Relaxed structures: Ni2CuAl4

In Ni2CuAl4, every Cu atom was replaced by Co, Ag or Au. Each began in the structure of Ni2CuAl4, and the atoms and the lattice relaxed within its symmetry.

Ni2CoAl4 (R-3m), unstable to distortion according to a learned potential, relaxed in r2SCAN:
{"group": "R-3m", "cell": {"a": 3.887, "c": 23.101}, "sites": [["Al", "6c", 0, 0, 0.2033], ["Al", "6c", 0, 0, 0.3787], ["Co", "3a", 0, 0, 0], ["Ni", "6c", 0, 0, 0.0978]]}

Ni2CoAl4 (R-3m), unstable to distortion according to a learned potential, relaxed in PBEsol:
{"group": "R-3m", "cell": {"a": 3.87, "c": 23.177}, "sites": [["Al", "6c", 0, 0, 0.2029], ["Al", "6c", 0, 0, 0.3786], ["Co", "3a", 0, 0, 0], ["Ni", "6c", 0, 0, 0.0978]]}

Ni2CoAl4 (R-3m), unstable to distortion according to a learned potential, relaxed in r2SCAN+rVV10:
{"group": "R-3m", "cell": {"a": 3.884, "c": 23.028}, "sites": [["Al", "6c", 0, 0, 0.2035], ["Al", "6c", 0, 0, 0.3787], ["Co", "3a", 0, 0, 0], ["Ni", "6c", 0, 0, 0.0978]]}

Ni2AgAl4 (R-3m), relaxed in PBEsol:
{"group": "R-3m", "cell": {"a": 3.835, "c": 25.833}, "sites": [["Ag", "3a", 0, 0, 0], ["Al", "6c", 0, 0, 0.1965], ["Al", "6c", 0, 0, 0.3971], ["Ni", "6c", 0, 0, 0.1006]]}

Ni2AgAl4 (R-3m), relaxed in r2SCAN+rVV10:
{"group": "R-3m", "cell": {"a": 3.854, "c": 25.816}, "sites": [["Ag", "3a", 0, 0, 0], ["Al", "6c", 0, 0, 0.1964], ["Al", "6c", 0, 0, 0.3996], ["Ni", "6c", 0, 0, 0.1009]]}

Ni2AuAl4 (R-3m), relaxed in PBEsol:
{"group": "R-3m", "cell": {"a": 3.803, "c": 25.867}, "sites": [["Al", "6c", 0, 0, 0.1964], ["Al", "6c", 0, 0, 0.393], ["Au", "3a", 0, 0, 0], ["Ni", "6c", 0, 0, 0.1]]}

Ni2AuAl4 (R-3m), relaxed in r2SCAN+rVV10:
{"group": "R-3m", "cell": {"a": 3.807, "c": 25.852}, "sites": [["Al", "6c", 0, 0, 0.1963], ["Al", "6c", 0, 0, 0.394], ["Au", "3a", 0, 0, 0], ["Ni", "6c", 0, 0, 0.1001]]}

Ni2AuAl4 (R-3m), held on the lattice of Ni2CuAl4, relaxed in r2SCAN:
{"group": "R-3m", "cell": {"a": 3.819, "c": 24.64}, "sites": [["Al", "6c", 0, 0, 0.1975], ["Al", "6c", 0, 0, 0.3946], ["Au", "3a", 0, 0, 0], ["Ni", "6c", 0, 0, 0.101]]}

Ni2AuAl4 (R-3m), held on the lattice of Ni2CuAl4, relaxed in PBEsol:
{"group": "R-3m", "cell": {"a": 3.802, "c": 24.65}, "sites": [["Al", "6c", 0, 0, 0.1975], ["Al", "6c", 0, 0, 0.3934], ["Au", "3a", 0, 0, 0], ["Ni", "6c", 0, 0, 0.1009]]}

Ni2AuAl4 (R-3m), held on the lattice of Ni2CuAl4, relaxed in r2SCAN+rVV10:
{"group": "R-3m", "cell": {"a": 3.809, "c": 24.611}, "sites": [["Al", "6c", 0, 0, 0.1975], ["Al", "6c", 0, 0, 0.3943], ["Au", "3a", 0, 0, 0], ["Ni", "6c", 0, 0, 0.1009]]}
